Crystal record: Fe4CoPdMn2 (I4/mmm)

Fe4CoPdMn2 was modelled from Fe4CoPdNi2 (I4/mmm; itself made from FePd by substitution) by replacing Ni by Mn.

How was it computed?
VASP relaxed the cell in PBEsol, with PBE PAW potentials (Mn_pv, Fe, Co, Pd), a 500 eV cutoff, Gaussian smearing of 0.1 eV. That geometry also served for r2SCAN (VASP). A copy was also relaxed with the machine-learned potential PET-OMat-S.

Computing times, on virtual CPUs of a shared AMD EPYC server
Method | k-points | One run
PBEsol (VASP) | 11×11×11 | not given
r2SCAN (VASP) | 11×11×11 | not given
PET-OMat-S | n/a | under 1 s on 1 CPU
PBEsol+DMFT (w2dynamics) | 10×10×10 | 13 min on 16 CPUs
One run is the wall time to compute the 8-atom cell from scratch, at fixed geometry with those k-points, plus any analysis of its bands, orbitals and charges, which differs between methods. DMFT's k-points and times are for primitive cells, which can have fewer atoms, and one run covers its bands and all the iterations of its loop.

The formation energy's elemental references include antiferromagnetic fcc Mn. The density of states is a broadened average over interpolated bands, and can be 20% or more from the value at the Fermi level itself. The spins were started parallel, and another order may lie lower.

Where are the atoms?
The crystal is tetragonal (I4/mmm). Its primitive cell in extended XYZ format, in Å:
8
Lattice="-3.5253 0 0 0 3.5253 0 1.7627 -1.7627 -7.1163" pbc="T T T"
Fe -1.763 0 -1.86
Fe 0 1.763 -1.86
Fe -1.763 0 -5.257
Fe 0 1.763 -5.257
Co 0 0 0
Mn -1.763 1.763 -3.56
Mn 0 0 -3.556
Pd -1.763 1.763 0

What is known of its stability?
At 0 K, PET-OMat-S finds no imaginary vibration in a supercell of 32 atoms. In PBEsol it is unstable against its elements.

What does the calculation predict?
Property | Method and value
Formation energy (eV/atom) | PET-OMat-S gives 0.065
Spin moment per atom (μB) | r2SCAN gives 2.39
Volume per atom (Å³) | PET-OMat-S gives 11.75
Bulk modulus (GPa) | PET-OMat-S gives 104
Density of states at E_F (states/eV per atom) | r2SCAN gives 0.55

Dynamical mean-field theory (PBEsol+DMFT in w2dynamics; U = 7.3 eV and J = 0.88 eV on Co d; U = 6.6 eV and J = 0.82 eV on Fe d; U = 6 eV and J = 0.76 eV on Mn d; U = 5.1 eV and J = 0.7 eV on Pd d) describes the paramagnet at 600 K. Such results depend on U and J. The paramagnet is a metal whose quasiparticles are damped, so its mass enhancement is rough. It has a mass enhancement of 2.4 and unscreened d moments of up to 1.1 μB.